Relaxed structures: LaTaO4

Shear strain was applied to LaTaO4 between [100] and [010]. The strain is the decrease of the right angle between them, in hundredths of a radian. Only the atoms relaxed in the strained cells.

LaTaO4 (Cmc21), +1.5% shear strain between [100] and [010], relaxed in r2SCAN (VASP):
{"group": "P2_1", "cell": {"a": 3.956, "b": 5.645, "c": 7.599, "beta": 104.23}, "sites": [["La", "2a", 0.1736, 0.6693, 0.3437], ["O", "2a", 0.0886, 0.2491, 0.1737], ["O", "2a", 0.3014, 0.9234, 0.6018], ["O", "2a", 0.3352, 0.4487, 0.6729], ["O", "2a", 0.4727, 0.0593, 0.9384], ["Ta", "2a", 0.4106, 0.7167, 0.8296]]}

LaTaO4 (Cmc21), +1.5% shear strain between [100] and [010], relaxed in PBEsol (VASP):
{"group": "P2_1", "cell": {"a": 3.945, "b": 5.6, "c": 7.57, "beta": 104.24}, "sites": [["La", "2a", 0.175, 0.6677, 0.3458], ["O", "2a", 0.0898, 0.2499, 0.1756], ["O", "2a", 0.3004, 0.925, 0.6005], ["O", "2a", 0.3337, 0.447, 0.6701], ["O", "2a", 0.4728, 0.06, 0.9378], ["Ta", "2a", 0.4101, 0.7171, 0.8288]]}

LaTaO4 (Cmc21), +3% shear strain between [100] and [010], relaxed in r2SCAN (VASP):
{"group": "P2_1", "cell": {"a": 3.956, "b": 5.645, "c": 7.571, "beta": 103.42}, "sites": [["La", "2a", 0.1755, 0.6694, 0.3436], ["O", "2a", 0.0905, 0.249, 0.1737], ["O", "2a", 0.3018, 0.9235, 0.6018], ["O", "2a", 0.3339, 0.4487, 0.673], ["O", "2a", 0.4761, 0.0593, 0.9384], ["Ta", "2a", 0.4063, 0.7167, 0.8297]]}

LaTaO4 (Cmc21), +3% shear strain between [100] and [010], relaxed in PBEsol (VASP):
{"group": "P2_1", "cell": {"a": 3.945, "b": 5.6, "c": 7.542, "beta": 103.44}, "sites": [["La", "2a", 0.1771, 0.6677, 0.3458], ["O", "2a", 0.0919, 0.2497, 0.1756], ["O", "2a", 0.3006, 0.9251, 0.6006], ["O", "2a", 0.3323, 0.447, 0.6702], ["O", "2a", 0.4767, 0.06, 0.9377], ["Ta", "2a", 0.406, 0.7171, 0.8289]]}

LaTaO4 (Cmc21), +4.5% shear strain between [100] and [010], relaxed in r2SCAN (VASP):
{"group": "P2_1", "cell": {"a": 3.957, "b": 5.645, "c": 7.543, "beta": 102.61}, "sites": [["La", "2a", 0.1774, 0.6694, 0.3437], ["O", "2a", 0.0923, 0.2488, 0.1738], ["O", "2a", 0.3023, 0.9236, 0.6019], ["O", "2a", 0.3327, 0.4486, 0.6732], ["O", "2a", 0.4795, 0.0594, 0.9384], ["Ta", "2a", 0.4022, 0.7168, 0.8297]]}

LaTaO4 (Cmc21), +4.5% shear strain between [100] and [010], relaxed in PBEsol (VASP):
{"group": "P2_1", "cell": {"a": 3.945, "b": 5.6, "c": 7.514, "beta": 102.63}, "sites": [["La", "2a", 0.1792, 0.6678, 0.3459], ["O", "2a", 0.0938, 0.2495, 0.1756], ["O", "2a", 0.3009, 0.9252, 0.6007], ["O", "2a", 0.331, 0.447, 0.6703], ["O", "2a", 0.4804, 0.06, 0.9377], ["Ta", "2a", 0.402, 0.7171, 0.8289]]}
